Relaxed structures: Sc5GeTe5

In Sc5GeTe5, one Te atom in 15 (site 3 of 3) was replaced by Se, Br or I. All runs used one cell of 33 atoms, in which the atoms and the lattice relaxed.

Sc5GeTe5 (P-1), relaxed in r2SCAN:
{"group": "P-1", "cell": {"a": 5.811, "b": 7.113, "c": 8.187, "alpha": 73.04, "beta": 89.99, "gamma": 65.92}, "sites": [["Ge", "1d", 0.5, 0, 0], ["Sc", "1a", 0, 0, 0], ["Sc", "2i", 0.3449, 0.3104, 0.1593], ["Sc", "2i", 0.3461, 0.3081, 0.6855], ["Te", "1f", 0.5, 0, 0.5], ["Te", "2i", 0.1659, 0.668, 0.8291], ["Te", "2i", 0.1726, 0.6546, 0.3343]]}

Sc5GeTe5 (P-1), relaxed in PBEsol:
{"group": "P-1", "cell": {"a": 5.73, "b": 6.994, "c": 8.058, "alpha": 72.98, "beta": 89.98, "gamma": 65.86}, "sites": [["Ge", "1d", 0.5, 0, 0], ["Sc", "1a", 0, 0, 0], ["Sc", "2i", 0.3416, 0.3168, 0.1574], ["Sc", "2i", 0.3445, 0.3112, 0.684], ["Te", "1f", 0.5, 0, 0.5], ["Te", "2i", 0.1625, 0.6751, 0.8225], ["Te", "2i", 0.1702, 0.6595, 0.3372]]}

Sc5GeTe5 (P-1), relaxed in HSE06:
{"group": "P-1", "cell": {"a": 5.792, "b": 7.084, "c": 8.157, "alpha": 73.01, "beta": 89.99, "gamma": 65.91}, "sites": [["Ge", "1d", 0.5, 0, 0], ["Sc", "1a", 0, 0, 0], ["Sc", "2i", 0.3441, 0.3119, 0.1587], ["Sc", "2i", 0.346, 0.3082, 0.6853], ["Te", "1f", 0.5, 0, 0.5], ["Te", "2i", 0.1654, 0.6691, 0.8277], ["Te", "2i", 0.1727, 0.6544, 0.3349]]}

Se substituting for Te (site 3 of 3) in Sc5GeTe5 (P-1), 1 in 15, relaxed in r2SCAN:
33
Lattice="3.8531 -2.8927 7.7161 -2.6283 5.7815 7.7262 -6.4774 -8.6714 0.0123" pbc="T T T"
Sc -6.426 -8.669 0.099
Sc -2.433 -2.885 1.237
Sc -5.309 -5.915 2.425
Se -5.031 -8.671 2.513
Te -1.304 -2.868 3.865
Te -1.307 2.866 3.86
Te -3.987 -5.791 5.135
Sc -3.833 -8.679 5.222
Te -3.991 0.002 5.15
Sc -3.8 -2.891 5.291
Te -0.031 -5.782 6.393
Te -6.519 -2.892 6.391
Te -0.038 0.001 6.381
Sc -6.672 -5.779 6.514
Sc -0.207 -2.89 6.509
Ge -2.641 -8.687 7.705
Sc -2.624 -5.795 7.73
Ge -2.648 -2.894 7.736
Sc -2.623 0.005 7.739
Ge -2.621 2.905 7.745
Sc 1.415 -0.007 8.944
Sc -5.115 -2.892 8.972
Te -5.216 -5.783 9.069
Te 1.258 -2.892 9.059
Te -5.225 -0.001 9.063
Sc -1.459 -2.891 10.159
Sc -1.439 3.027 10.178
Te -1.27 -5.824 10.305
Te -1.268 0.041 10.311
Te -3.948 -2.89 11.585
Te -0.126 2.897 12.894
Sc 0.059 0.006 13.015
Sc -2.83 -2.895 14.225

Se substituting for Te (site 3 of 3) in Sc5GeTe5 (P-1), 1 in 15, relaxed in PBEsol:
33
Lattice="3.7819 -2.8538 7.5861 -2.5912 5.7015 7.6009 -6.3669 -8.5508 0.0181" pbc="T T T"
Sc -6.314 -8.551 0.107
Sc -2.427 -2.844 1.204
Sc -5.212 -5.83 2.394
Se -4.978 -8.55 2.5
Te -1.288 -2.841 3.806
Te -1.291 2.839 3.798
Te -3.887 -5.707 5.03
Te -3.887 0.002 5.048
Sc -3.795 -8.556 5.108
Sc -3.757 -2.851 5.198
Te -0.062 -5.703 6.237
Te -6.444 -2.851 6.239
Te -0.074 0 6.223
Sc -6.526 -5.699 6.429
Sc -0.174 -2.851 6.42
Ge -2.606 -8.565 7.569
Sc -2.588 -5.715 7.601
Ge -2.611 -2.854 7.613
Sc -2.585 0.003 7.615
Ge -2.581 2.861 7.624
Sc -5.073 -2.852 8.816
Sc 1.349 -0.007 8.776
Te -5.106 -5.704 8.978
Te 1.26 -2.852 8.963
Te -5.116 0.001 8.971
Sc -1.425 -2.851 10.005
Sc -1.408 2.982 10.032
Te -1.293 -5.747 10.155
Te -1.29 0.043 10.165
Te -3.886 -2.85 11.399
Te -0.096 2.855 12.672
Sc 0.033 0.004 12.795
Sc -2.755 -2.856 14.009

Se substituting for Te (site 3 of 3) in Sc5GeTe5 (P-1), 1 in 15, relaxed in HSE06:
33
Lattice="3.8351 -2.8841 7.6836 -2.6208 5.7632 7.6957 -6.4507 -8.6435 0.0147" pbc="T T T"
Sc -6.399 -8.641 0.101
Sc -2.433 -2.876 1.229
Sc -5.289 -5.895 2.417
Se -5.01 -8.643 2.512
Te -1.303 2.861 3.844
Te -1.3 -2.863 3.85
Te -3.973 -5.771 5.111
Te -3.977 0.003 5.127
Sc -3.82 -8.651 5.194
Sc -3.786 -2.882 5.269
Te -0.044 0 6.342
Te -0.035 -5.764 6.354
Te -6.499 -2.882 6.355
Sc -6.639 -5.76 6.496
Sc -0.202 -2.882 6.488
Ge -2.635 -8.659 7.672
Sc -2.614 -5.779 7.7
Ge -2.64 -2.885 7.706
Sc -2.614 0.005 7.709
Ge -2.613 2.894 7.715
Sc -5.105 -2.883 8.933
Sc 1.397 -0.007 8.902
Te -5.193 -5.764 9.047
Te 1.254 -2.883 9.035
Te -5.202 0 9.041
Sc -1.455 -2.882 10.12
Sc -1.435 3.017 10.142
Te -1.268 -5.806 10.27
Te -1.266 0.041 10.275
Te -3.934 -2.881 11.54
Te -0.131 2.887 12.84
Sc 0.055 0.006 12.961
Sc -2.815 -2.886 14.174

Br substituting for Te (site 3 of 3) in Sc5GeTe5 (P-1), 1 in 15, relaxed in r2SCAN:
33
Lattice="3.8776 -2.8974 7.7649 -2.6061 5.79 7.7554 -6.4814 -8.6857 -0.0064" pbc="T T T"
Sc -2.433 -2.895 1.227
Br -5.09 -8.689 2.492
Sc -5.314 -5.747 2.457
Te -1.293 -2.856 3.87
Te -1.297 2.855 3.879
Te -3.967 -5.814 5.152
Te -3.978 -0.001 5.154
Sc -3.778 -2.898 5.313
Sc -3.752 -8.685 5.438
Te -0.016 -5.792 6.43
Te -0.004 0.001 6.426
Sc -6.66 -5.788 6.525
Te -6.497 -2.897 6.451
Sc -0.155 -2.897 6.516
Ge -2.581 -2.898 7.744
Sc 3.835 -2.91 7.73
Sc -2.611 -0.001 7.748
Ge -2.592 -8.7 7.804
Sc -2.602 -5.781 7.765
Ge -2.615 2.907 7.751
Sc -4.953 -2.897 8.95
Sc 1.446 -0.002 9.011
Te -5.217 -5.775 9.094
Te 1.283 -2.898 9.097
Te -5.216 -0.018 9.094
Sc -1.436 -2.895 10.202
Sc -1.456 2.853 10.174
Te -1.249 -5.794 10.368
Te -1.252 0.004 10.352
Te -3.945 -2.896 11.637
Te -0.085 2.915 12.886
Sc 0.083 -0.005 13.08
Sc -2.782 -2.9 14.292

Br substituting for Te (site 3 of 3) in Sc5GeTe5 (P-1), 1 in 15, relaxed in PBEsol:
33
Lattice="3.7986 -2.8577 7.6303 -2.5718 5.7089 7.6296 -6.3671 -8.5641 0.0036" pbc="T T T"
Sc -2.428 -2.854 1.194
Sc -5.214 -5.685 2.43
Br -5.007 -8.567 2.488
Te -1.28 -2.828 3.811
Te -1.285 2.827 3.817
Te -3.865 -5.728 5.051
Te -3.875 -0.001 5.052
Sc -3.739 -2.857 5.222
Sc -3.725 -8.565 5.31
Te -0.056 -5.712 6.269
Te -6.425 -2.856 6.295
Te -0.049 0 6.265
Sc -6.512 -5.707 6.444
Sc -0.12 -2.857 6.425
Sc -2.57 -5.704 7.64
Ge -2.545 -2.858 7.619
Sc 3.765 -2.865 7.612
Sc -2.578 -0.002 7.625
Ge -2.578 2.867 7.627
Ge -2.563 -8.578 7.664
Sc -4.922 -2.857 8.795
Sc 1.37 -0.004 8.838
Te -5.107 -5.699 9.005
Te 1.277 -2.859 9.002
Te -5.108 -0.014 9.003
Sc -1.411 -2.856 10.045
Sc -1.429 2.829 10.026
Te -1.279 -5.719 10.217
Te -1.283 0.006 10.203
Te -3.887 -2.856 11.45
Te -0.058 2.868 12.656
Sc 0.045 -0.005 12.852
Sc -2.717 -2.86 14.076

Br substituting for Te (site 3 of 3) in Sc5GeTe5 (P-1), 1 in 15, relaxed in HSE06:
33
Lattice="3.8572 -2.8875 7.733 -2.5979 5.77 7.7262 -6.4535 -8.6563 -0.0034" pbc="T T T"
Sc -2.435 -2.885 1.218
Br -5.061 -8.661 2.486
Sc -5.291 -5.727 2.457
Te -1.29 -2.849 3.855
Te -1.295 2.848 3.864
Te -3.95 -5.794 5.132
Te -3.961 -0.001 5.13
Sc -3.764 -2.888 5.292
Sc -3.74 -8.655 5.419
Te -0.025 -5.773 6.39
Te -6.477 -2.887 6.416
Te -0.012 0 6.388
Sc -6.626 -5.769 6.507
Sc -0.145 -2.888 6.493
Sc -2.593 -5.761 7.739
Ge -2.569 -2.888 7.713
Sc 3.813 -2.899 7.698
Sc -2.604 -0.004 7.719
Ge -2.608 2.897 7.721
Ge -2.582 -8.671 7.779
Sc -4.941 -2.888 8.911
Sc 1.425 -0.002 8.97
Te -5.195 -5.756 9.074
Te 1.277 -2.888 9.074
Te -5.194 -0.018 9.074
Sc -1.456 2.842 10.136
Sc -1.435 -2.886 10.165
Te -1.25 -5.773 10.336
Te -1.253 0.002 10.317
Te -3.935 -2.886 11.594
Te -0.087 2.906 12.826
Sc 0.073 -0.004 13.026
Sc -2.766 -2.889 14.241

I substituting for Te (site 3 of 3) in Sc5GeTe5 (P-1), 1 in 15, relaxed in r2SCAN:
33
Lattice="3.8934 -2.9102 7.7905 -2.5999 5.8165 7.773 -6.4916 -8.7254 -0.015" pbc="T T T"
Sc -2.432 -2.911 1.225
Sc -5.316 -5.691 2.459
I -5.158 -8.727 2.594
Te -1.297 -2.896 3.877
Te -1.297 2.896 3.888
Te -3.966 -5.828 5.169
Te -3.971 -0.002 5.163
Sc -3.776 -2.909 5.332
Sc -3.737 -8.719 5.459
Sc -6.664 -5.815 6.527
Te -0.004 -5.819 6.453
Te -6.491 -2.909 6.477
Sc -0.145 -2.911 6.522
Te 0.012 0 6.459
Ge -2.578 -8.731 7.825
Sc -2.598 -5.803 7.779
Ge -2.564 -2.91 7.757
Sc -2.607 -0.005 7.76
Ge -2.611 2.91 7.759
Sc -4.925 -2.91 8.973
Sc 1.469 0.001 9.036
Te -5.219 -5.804 9.099
Te 1.297 -2.911 9.106
Te -5.213 -0.015 9.104
Sc -1.42 -2.908 10.221
Sc -1.453 2.785 10.185
Te -1.233 -5.785 10.393
Te -1.236 -0.03 10.375
Te -3.921 -2.911 11.668
Te -0.077 2.921 12.898
Sc 0.1 -0.01 13.117
Sc -2.764 -2.911 14.324
Sc 1.22 2.887 15.466

I substituting for Te (site 3 of 3) in Sc5GeTe5 (P-1), 1 in 15, relaxed in PBEsol:
33
Lattice="3.8166 -2.87 7.6603 -2.5631 5.7331 7.6492 -6.3764 -8.6007 -0.0067" pbc="T T T"
Sc -2.427 -2.869 1.192
Sc -5.209 -5.623 2.44
I -5.085 -8.603 2.575
Te -1.28 -2.854 3.817
Te -1.282 2.853 3.827
Te -3.86 -5.745 5.071
Te -3.869 -0.002 5.061
Sc -3.732 -2.868 5.24
Sc -3.698 -8.598 5.354
Te -0.042 -5.737 6.297
Te -6.413 -2.867 6.324
Te -0.028 -0.001 6.303
Sc -6.515 -5.733 6.444
Sc -0.108 -2.871 6.43
Ge -2.525 -2.87 7.634
Sc -2.572 -0.006 7.639
Ge -2.574 2.87 7.634
Ge -2.541 -8.61 7.701
Sc -2.561 -5.726 7.66
Sc -4.889 -2.869 8.819
Sc 1.395 -0.002 8.872
Te -5.107 -5.724 9.009
Te 1.29 -2.872 9.012
Te -5.102 -0.013 9.014
Sc -1.424 2.757 10.032
Sc -1.392 -2.868 10.067
Te -1.262 -5.705 10.25
Te -1.266 -0.029 10.229
Te -3.863 -2.869 11.484
Te -0.048 2.876 12.665
Sc 0.065 -0.009 12.891
Sc -2.696 -2.87 14.112
Sc 1.187 2.851 15.227

I substituting for Te (site 3 of 3) in Sc5GeTe5 (P-1), 1 in 15, relaxed in HSE06:
33
Lattice="3.8727 -2.8995 7.7567 -2.5914 5.7953 7.7419 -6.4631 -8.6941 -0.0121" pbc="T T T"
Sc -2.432 -2.9 1.216
Sc -5.292 -5.671 2.459
I -5.13 -8.696 2.589
Te -1.293 -2.883 3.861
Te -1.294 2.883 3.873
Te -3.95 -5.809 5.146
Te -3.955 -0.002 5.137
Sc -3.762 -2.899 5.309
Sc -3.725 -8.688 5.439
Te -0.013 -5.798 6.413
Te -6.47 -2.899 6.442
Te 0.004 0 6.42
Sc -6.63 -5.795 6.508
Sc -0.134 -2.902 6.498
Ge -2.553 -2.899 7.724
Sc -2.6 -0.005 7.729
Ge -2.604 2.9 7.727
Ge -2.568 -8.702 7.799
Sc -2.59 -5.783 7.75
Sc -4.913 -2.9 8.933
Sc 1.448 0.001 8.994
Te -5.197 -5.783 9.077
Te 1.292 -2.901 9.081
Te -5.19 -0.015 9.082
Sc -1.452 2.776 10.144
Sc -1.418 -2.897 10.181
Te -1.237 -0.031 10.338
Te -1.235 -5.762 10.358
Te -3.911 -2.9 11.622
Te -0.079 2.911 12.833
Sc 0.09 -0.008 13.06
Sc -2.749 -2.9 14.27
Sc 1.206 2.877 15.402
